Relaxed structures: LaGaO3

The amount of Y in LaGaO3 was varied, by putting it in place of one La atom in cells of 40 and 20 atoms. In each cell the atoms and the lattice relaxed.

LaGaO3 (Pnma), relaxed in r2SCAN+D3(BJ)+SOC:
{"group": "Pnma", "cell": {"a": 5.481, "b": 7.752, "c": 5.51}, "sites": [["Ga", "4a", 0, 0, 0], ["La", "4c", 0.018, 0.75, 0.4949], ["O", "4c", 0.0074, 0.25, 0.0691], ["O", "8d", 0.2284, 0.037, 0.7289]]}

Y substituting for La in LaGaO3 (Pnma), 12.5% Y, relaxed in HSE06:
40
Lattice="-5.507 0 -5.4696 5.5209 0 -5.4835 -5.514 -7.7604 0.0069" pbc="T T T"
O -1.193 -3.55 -9.429
O -1.193 -0.33 -9.429
O -2.661 -5.821 -8.615
La -5.669 -5.821 -8.168
Ga -2.748 -3.873 -8.211
La 0.183 -1.94 -8.234
Ga -2.748 -0.008 -8.211
O -2.891 -1.94 -7.807
O -4.298 -7.458 -6.997
O -4.312 -4.187 -7.026
O -7.069 -7.489 -6.651
O -1.568 -7.436 -6.655
O -1.555 -4.152 -6.658
O -7.082 -4.205 -6.648
O -5.582 -1.94 -6.022
O -0.056 -1.94 -5.873
La -8.448 -5.823 -5.515
La -2.934 -5.817 -5.522
Ga -5.513 -3.859 -5.502
Ga 0.006 -3.87 -5.454
La 2.934 -1.94 -5.464
Ga 0.006 -0.01 -5.454
La -2.568 -1.94 -5.414
O -5.451 -5.831 -5.072
O 0.063 -5.81 -5.079
O -3.954 -3.585 -4.285
O -3.954 -0.295 -4.285
O 1.536 -3.534 -4.245
O 1.536 -0.347 -4.245
O -1.139 -3.499 -3.86
O -1.139 -0.381 -3.86
O -2.668 -5.819 -3.138
Y 0.295 -1.94 -2.837
La -5.676 -5.82 -2.692
Ga -2.732 -3.864 -2.73
Ga -2.732 -0.016 -2.73
O -2.891 -1.94 -2.338
O -4.319 -7.453 -1.549
O -4.305 -4.182 -1.52
Ga -0.005 -0.021 -0.032

Y substituting for La in LaGaO3 (Pnma), 12.5% Y, relaxed in PBEsol:
40
Lattice="-5.4988 0 -5.4648 5.5106 0 -5.4767 -5.5047 -7.7495 0.006" pbc="T T T"
O -1.187 -3.54 -9.414
O -1.187 -0.334 -9.414
O -2.66 -5.814 -8.613
La -5.665 -5.811 -8.159
Ga -2.741 -3.868 -8.204
La 0.184 -1.937 -8.226
Ga -2.741 -0.006 -8.204
O -2.884 -1.937 -7.792
O -4.298 -7.442 -6.996
O -4.311 -4.184 -7.026
O -7.063 -7.47 -6.639
O -1.572 -7.418 -6.642
O -7.077 -4.206 -6.636
O -1.559 -4.154 -6.645
O -5.576 -1.937 -6.027
O -0.055 -1.937 -5.873
La -8.44 -5.816 -5.511
La -2.936 -5.809 -5.517
Ga -5.504 -3.853 -5.496
La 2.93 -1.937 -5.458
Ga 0.004 -3.867 -5.448
La -2.559 -1.937 -5.407
Ga 0.004 -0.008 -5.448
O -5.444 -5.82 -5.062
O 0.061 -5.804 -5.068
O -3.942 -3.574 -4.286
O -3.942 -0.301 -4.286
O 1.537 -3.521 -4.245
O 1.537 -0.353 -4.245
O -1.13 -3.487 -3.848
O -1.13 -0.388 -3.848
O -2.666 -5.811 -3.142
Y 0.301 -1.937 -2.834
La -5.67 -5.813 -2.688
Ga -2.729 -3.86 -2.728
Ga -2.729 -0.015 -2.728
O -2.889 -1.937 -2.33
O -4.317 -7.441 -1.555
O -4.303 -4.183 -1.525
Ga -0.005 -0.022 -0.031

Y substituting for La in LaGaO3 (Pnma), 12.5% Y, relaxed in r2SCAN:
40
Lattice="-5.4999 0 -5.4852 5.5142 0 -5.4996 -5.507 -7.7687 0.0072" pbc="T T T"
O -1.207 -3.568 -9.47
O -1.207 -0.316 -9.47
O -2.672 -5.828 -8.623
La 0.155 -1.942 -8.251
La -5.632 -5.826 -8.199
Ga -2.743 -3.878 -8.236
Ga -2.743 -0.006 -8.236
O -2.875 -1.942 -7.847
O -4.277 -7.479 -7.002
O -4.293 -4.176 -7.033
O -7.045 -7.512 -6.684
O -1.551 -7.457 -6.688
O -7.058 -4.196 -6.681
O -1.538 -4.141 -6.691
O -5.557 -1.942 -6.022
O -0.038 -1.942 -5.874
La -8.408 -5.827 -5.524
La -2.901 -5.826 -5.531
Ga -5.506 -3.864 -5.516
Ga 0.005 -3.874 -5.47
La 2.903 -1.942 -5.489
Ga 0.005 -0.01 -5.47
La -2.594 -1.942 -5.437
O -5.462 -5.837 -5.103
O 0.045 -5.816 -5.11
O -3.964 -3.604 -4.282
O -3.964 -0.281 -4.282
O 1.518 -3.552 -4.242
O 1.518 -0.333 -4.242
O -1.152 -3.512 -3.884
O -1.152 -0.372 -3.884
O -2.679 -5.825 -3.131
Y 0.276 -1.942 -2.838
La -5.639 -5.827 -2.706
Ga -2.729 -3.868 -2.738
Ga -2.729 -0.016 -2.738
O -2.876 -1.942 -2.361
O -4.3 -7.477 -1.541
O -4.284 -4.174 -1.509
Ga -0.006 -0.02 -0.031

Y substituting for La in LaGaO3 (Pnma), 12.5% Y, relaxed in r2SCAN+D3(BJ)+SOC:
40
Lattice="-5.4803 0 -5.4726 5.4935 0 -5.4859 -5.4869 -7.7421 0.0066" pbc="T T T"
O -1.208 -3.559 -9.452
O -1.208 -0.312 -9.452
O -2.667 -5.808 -8.6
La -5.605 -5.806 -8.181
Ga -2.733 -3.865 -8.216
La 0.147 -1.936 -8.229
Ga -2.733 -0.006 -8.216
O -2.862 -1.936 -7.832
O -4.257 -7.456 -6.98
O -4.273 -4.159 -7.012
O -7.015 -7.489 -6.674
O -1.541 -7.433 -6.678
O -7.028 -4.18 -6.671
O -1.528 -4.124 -6.681
O -5.533 -1.936 -6.005
O -0.032 -1.936 -5.858
La -8.37 -5.807 -5.51
La -2.883 -5.806 -5.516
Ga -5.486 -3.851 -5.503
Ga 0.004 -3.861 -5.457
La 2.884 -1.936 -5.477
Ga 0.004 -0.01 -5.457
La -2.593 -1.936 -5.427
O -5.448 -5.816 -5.094
O 0.039 -5.797 -5.101
O -3.955 -3.594 -4.267
O -3.955 -0.277 -4.267
O 1.507 -3.543 -4.227
O 1.507 -0.328 -4.227
O -1.152 -3.502 -3.88
O -1.152 -0.369 -3.88
O -2.673 -5.805 -3.121
Y 0.267 -1.936 -2.829
La -5.612 -5.807 -2.702
Ga -2.719 -3.855 -2.732
Ga -2.719 -0.016 -2.732
O -2.861 -1.936 -2.358
O -4.279 -7.454 -1.532
O -4.263 -4.157 -1.501
Ga -0.006 -0.02 -0.03

Y substituting for La in LaGaO3 (Pnma), 25% Y, relaxed in HSE06:
20
Lattice="-5.5217 0 0.0166 0.0165 0 -5.4431 0 -7.7379 0" pbc="T T T"
La -2.544 -1.934 -5.396
O -5.454 -5.803 -5.034
O -3.961 -3.528 -4.234
O -3.961 -0.341 -4.234
O -1.119 -3.466 -3.835
O -1.119 -0.403 -3.835
O -2.654 -5.803 -3.119
Y -5.206 -1.934 -2.778
La -0.17 -5.803 -2.68
Ga -2.732 -3.845 -2.708
Ga -2.732 -0.024 -2.708
O -2.945 -1.934 -2.311
O -4.337 -7.443 -1.539
O -4.337 -4.164 -1.539
O -1.601 -7.44 -1.135
O -1.601 -4.167 -1.135
O -0.082 -1.934 -0.549
La -2.978 -5.803 -0.05
Ga -0.006 -3.838 -0.009
Ga -0.006 -0.031 -0.009

Y substituting for La in LaGaO3 (Pnma), 25% Y, relaxed in PBEsol:
20
Lattice="-5.5152 0 0.0143 0.0142 0 -5.4363 0 -7.7272 0" pbc="T T T"
La -2.539 -1.932 -5.389
O -5.451 -5.795 -5.025
O -3.955 -3.516 -4.234
O -3.955 -0.348 -4.234
O -1.112 -3.456 -3.824
O -1.112 -0.408 -3.824
O -2.655 -5.795 -3.123
Y -5.195 -1.932 -2.779
La -0.175 -5.795 -2.674
Ga -2.727 -3.841 -2.707
Ga -2.727 -0.022 -2.707
O -2.94 -1.932 -2.303
O -4.337 -7.43 -1.545
O -4.337 -4.161 -1.545
O -1.605 -7.421 -1.128
O -1.605 -4.17 -1.128
O -0.084 -1.932 -0.559
La -2.983 -5.795 -0.052
Ga -0.008 -3.833 -0.008
Ga -0.008 -0.031 -0.008

Y substituting for La in LaGaO3 (Pnma), 25% Y, relaxed in r2SCAN:
20
Lattice="-5.5144 0 0.0173 0.0171 0 -5.4591 0 -7.7477 0" pbc="T T T"
La -2.566 -1.937 -5.419
O -5.462 -5.811 -5.064
O -3.968 -3.546 -4.234
O -3.968 -0.328 -4.234
O -1.128 -3.481 -3.855
O -1.128 -0.393 -3.855
O -2.665 -5.811 -3.113
Y -5.214 -1.937 -2.779
La -0.143 -5.811 -2.695
Ga -2.726 -3.85 -2.717
Ga -2.726 -0.024 -2.717
O -2.931 -1.937 -2.333
O -4.321 -7.468 -1.533
O -4.321 -4.153 -1.533
O -1.589 -7.461 -1.148
O -1.589 -4.161 -1.148
O -0.066 -1.937 -0.536
La -2.949 -5.811 -0.043
Ga -0.008 -3.843 -0.009
Ga -0.008 -0.031 -0.009

Y substituting for La in LaGaO3 (Pnma), 25% Y, relaxed in r2SCAN+D3(BJ)+SOC:
20
Lattice="-5.4939 0 0.0168 0.0166 0 -5.4456 0 -7.7236 0" pbc="T T T"
La -2.563 -1.931 -5.408
O -5.447 -5.793 -5.055
O -3.956 -3.539 -4.222
O -3.956 -0.323 -4.222
O -1.126 -3.471 -3.848
O -1.126 -0.39 -3.848
O -2.659 -5.793 -3.102
Y -5.2 -1.931 -2.77
La -0.138 -5.793 -2.689
Ga -2.716 -3.839 -2.711
Ga -2.716 -0.023 -2.711
O -2.916 -1.931 -2.332
O -4.302 -7.448 -1.527
O -4.302 -4.137 -1.527
O -1.58 -7.44 -1.149
O -1.58 -4.146 -1.149
O -0.062 -1.931 -0.531
La -2.933 -5.793 -0.042
Ga -0.008 -3.831 -0.008
Ga -0.008 -0.031 -0.008
